Relaxed structures: Na3Sb

Biaxial strain was applied to Na3Sb in the (0001) plane. Positive strain is tensile. The atoms and the rest of the lattice relaxed, so that the only stress is the imposed one.

Na3Sb (P63/mmc), -1.5% biaxial strain in the (0001) plane, relaxed in PBEsol (VASP):
{"group": "P6_3/mmc", "cell": {"a": 5.224, "c": 9.463}, "sites": [["Na", "2b", 0, 0, 0.25], ["Na", "4f", "1/3", "2/3", 0.583], ["Sb", "2c", "1/3", "2/3", 0.25]]}

Na3Sb (P63/mmc), -1.5% biaxial strain in the (0001) plane, relaxed in PBE+D3(BJ) (our DFT code):
{"group": "P6_3/mmc", "cell": {"a": 5.177, "c": 9.341}, "sites": [["Na", "2b", 0, 0, 0.25], ["Na", "4f", "1/3", "2/3", 0.5831], ["Sb", "2c", "1/3", "2/3", 0.25]]}

Na3Sb (P63/mmc), -1.5% biaxial strain in the (0001) plane, relaxed in r2SCAN (our DFT code):
{"group": "P6_3/mmc", "cell": {"a": 5.248, "c": 9.506}, "sites": [["Na", "2b", 0, 0, 0.25], ["Na", "4f", "1/3", "2/3", 0.5835], ["Sb", "2c", "1/3", "2/3", 0.25]]}

Na3Sb (P63/mmc), -1.5% biaxial strain in the (0001) plane, relaxed in WC (SIESTA):
{"group": "P6_3/mmc", "cell": {"a": 5.266, "c": 9.508}, "sites": [["Na", "2b", 0, 0, 0.25], ["Na", "4f", "1/3", "2/3", 0.5825], ["Sb", "2c", "1/3", "2/3", 0.25]]}

Na3Sb (P63/mmc), -0.75% biaxial strain in the (0001) plane, relaxed in PBEsol (VASP):
{"group": "P6_3/mmc", "cell": {"a": 5.264, "c": 9.447}, "sites": [["Na", "2b", 0, 0, 0.25], ["Na", "4f", "1/3", "2/3", 0.5829], ["Sb", "2c", "1/3", "2/3", 0.25]]}

Na3Sb (P63/mmc), -0.75% biaxial strain in the (0001) plane, relaxed in PBE+D3(BJ) (our DFT code):
{"group": "P6_3/mmc", "cell": {"a": 5.217, "c": 9.329}, "sites": [["Na", "2b", 0, 0, 0.25], ["Na", "4f", "1/3", "2/3", 0.583], ["Sb", "2c", "1/3", "2/3", 0.25]]}

Na3Sb (P63/mmc), -0.75% biaxial strain in the (0001) plane, relaxed in r2SCAN (our DFT code):
{"group": "P6_3/mmc", "cell": {"a": 5.288, "c": 9.493}, "sites": [["Na", "2b", 0, 0, 0.25], ["Na", "4f", "1/3", "2/3", 0.5833], ["Sb", "2c", "1/3", "2/3", 0.25]]}

Na3Sb (P63/mmc), -0.75% biaxial strain in the (0001) plane, relaxed in WC (SIESTA):
{"group": "P6_3/mmc", "cell": {"a": 5.306, "c": 9.495}, "sites": [["Na", "2b", 0, 0, 0.25], ["Na", "4f", "1/3", "2/3", 0.5823], ["Sb", "2c", "1/3", "2/3", 0.25]]}

Na3Sb (P63/mmc), +0.75% biaxial strain in the (0001) plane, relaxed in PBEsol (VASP):
{"group": "P6_3/mmc", "cell": {"a": 5.344, "c": 9.42}, "sites": [["Na", "2b", 0, 0, 0.25], ["Na", "4f", "1/3", "2/3", 0.5825], ["Sb", "2c", "1/3", "2/3", 0.25]]}

Na3Sb (P63/mmc), +0.75% biaxial strain in the (0001) plane, relaxed in PBE+D3(BJ) (our DFT code):
{"group": "P6_3/mmc", "cell": {"a": 5.296, "c": 9.308}, "sites": [["Na", "2b", 0, 0, 0.25], ["Na", "4f", "1/3", "2/3", 0.5829], ["Sb", "2c", "1/3", "2/3", 0.25]]}

Na3Sb (P63/mmc), +0.75% biaxial strain in the (0001) plane, relaxed in r2SCAN (our DFT code):
{"group": "P6_3/mmc", "cell": {"a": 5.368, "c": 9.469}, "sites": [["Na", "2b", 0, 0, 0.25], ["Na", "4f", "1/3", "2/3", 0.5828], ["Sb", "2c", "1/3", "2/3", 0.25]]}

Na3Sb (P63/mmc), +0.75% biaxial strain in the (0001) plane, relaxed in WC (SIESTA):
{"group": "P6_3/mmc", "cell": {"a": 5.386, "c": 9.472}, "sites": [["Na", "2b", 0, 0, 0.25], ["Na", "4f", "1/3", "2/3", 0.5819], ["Sb", "2c", "1/3", "2/3", 0.25]]}

Na3Sb (P63/mmc), +1.5% biaxial strain in the (0001) plane, relaxed in PBEsol (VASP):
{"group": "P6_3/mmc", "cell": {"a": 5.383, "c": 9.408}, "sites": [["Na", "2b", 0, 0, 0.25], ["Na", "4f", "1/3", "2/3", 0.5823], ["Sb", "2c", "1/3", "2/3", 0.25]]}

Na3Sb (P63/mmc), +1.5% biaxial strain in the (0001) plane, relaxed in PBE+D3(BJ) (our DFT code):
{"group": "P6_3/mmc", "cell": {"a": 5.335, "c": 9.298}, "sites": [["Na", "2b", 0, 0, 0.25], ["Na", "4f", "1/3", "2/3", 0.5827], ["Sb", "2c", "1/3", "2/3", 0.25]]}

Na3Sb (P63/mmc), +1.5% biaxial strain in the (0001) plane, relaxed in r2SCAN (our DFT code):
{"group": "P6_3/mmc", "cell": {"a": 5.408, "c": 9.459}, "sites": [["Na", "2b", 0, 0, 0.25], ["Na", "4f", "1/3", "2/3", 0.5826], ["Sb", "2c", "1/3", "2/3", 0.25]]}

Na3Sb (P63/mmc), +1.5% biaxial strain in the (0001) plane, relaxed in WC (SIESTA):
{"group": "P6_3/mmc", "cell": {"a": 5.426, "c": 9.461}, "sites": [["Na", "2b", 0, 0, 0.25], ["Na", "4f", "1/3", "2/3", 0.5816], ["Sb", "2c", "1/3", "2/3", 0.25]]}

Na3Sb (P63/mmc), +1.5% biaxial strain in the (0001) plane, other dimensions held, relaxed in PBEsol (VASP):
{"group": "P6_3/mmc", "cell": {"a": 5.383, "c": 9.433}, "sites": [["Na", "2b", 0, 0, 0.25], ["Na", "4f", "1/3", "2/3", 0.5823], ["Sb", "2c", "1/3", "2/3", 0.25]]}

Na3Sb (P63/mmc), +1.5% biaxial strain in the (0001) plane, other dimensions held, relaxed in PBE+D3(BJ) (our DFT code):
{"group": "P6_3/mmc", "cell": {"a": 5.335, "c": 9.319}, "sites": [["Na", "2b", 0, 0, 0.25], ["Na", "4f", "1/3", "2/3", 0.5827], ["Sb", "2c", "1/3", "2/3", 0.25]]}

Na3Sb (P63/mmc), +1.5% biaxial strain in the (0001) plane, other dimensions held, relaxed in r2SCAN (our DFT code):
{"group": "P6_3/mmc", "cell": {"a": 5.408, "c": 9.481}, "sites": [["Na", "2b", 0, 0, 0.25], ["Na", "4f", "1/3", "2/3", 0.5825], ["Sb", "2c", "1/3", "2/3", 0.25]]}

Na3Sb (P63/mmc), +1.5% biaxial strain in the (0001) plane, other dimensions held, relaxed in WC (SIESTA):
{"group": "P6_3/mmc", "cell": {"a": 5.426, "c": 9.483}, "sites": [["Na", "2b", 0, 0, 0.25], ["Na", "4f", "1/3", "2/3", 0.5815], ["Sb", "2c", "1/3", "2/3", 0.25]]}
